Relaxed structures: Li4Mg2PbSn

A uniaxial stress strained Li4Mg2PbSn along [0001]. Positive strain is tensile. Indices refer to the conventional cell of the ordered crystal (R-3m). On the cubic axes of the simpler crystal in which Sn and Pb aren't told apart, [0001] is of the type <111>. The atoms and the rest of the lattice relaxed, so that the only stress is the imposed one.

Li4Mg2PbSn (R-3m), -3% uniaxial strain along [0001], relaxed in PBE (GPAW):
{"group": "R-3m", "cell": {"a": 4.777, "c": 22.685}, "sites": [["Li", "6c", 0, 0, 0.1253], ["Li", "6c", 0, 0, 0.376], ["Mg", "6c", 0, 0, 0.2491], ["Pb", "3a", 0, 0, 0], ["Sn", "3b", 0, 0, 0.5]]}

Li4Mg2PbSn (R-3m), -1.5% uniaxial strain along [0001], relaxed in PBE (GPAW):
{"group": "R-3m", "cell": {"a": 4.774, "c": 23.036}, "sites": [["Li", "6c", 0, 0, 0.1255], ["Li", "6c", 0, 0, 0.3759], ["Mg", "6c", 0, 0, 0.2491], ["Pb", "3a", 0, 0, 0], ["Sn", "3b", 0, 0, 0.5]]}

Li4Mg2PbSn (R-3m), +1.5% uniaxial strain along [0001], relaxed in PBE (GPAW):
{"group": "R-3m", "cell": {"a": 4.768, "c": 23.738}, "sites": [["Li", "6c", 0, 0, 0.1262], ["Li", "6c", 0, 0, 0.3755], ["Mg", "6c", 0, 0, 0.2489], ["Pb", "3a", 0, 0, 0], ["Sn", "3b", 0, 0, 0.5]]}

Li4Mg2PbSn (R-3m), +3% uniaxial strain along [0001], relaxed in PBE (GPAW):
{"group": "R-3m", "cell": {"a": 4.764, "c": 24.088}, "sites": [["Li", "6c", 0, 0, 0.1267], ["Li", "6c", 0, 0, 0.3752], ["Mg", "6c", 0, 0, 0.2488], ["Pb", "3a", 0, 0, 0], ["Sn", "3b", 0, 0, 0.5]]}

Li4Mg2PbSn (R-3m), +3% uniaxial strain along [0001], other dimensions held, relaxed in PBE (GPAW):
{"group": "R-3m", "cell": {"a": 4.771, "c": 24.088}, "sites": [["Li", "6c", 0, 0, 0.1267], ["Li", "6c", 0, 0, 0.3752], ["Mg", "6c", 0, 0, 0.2488], ["Pb", "3a", 0, 0, 0], ["Sn", "3b", 0, 0, 0.5]]}
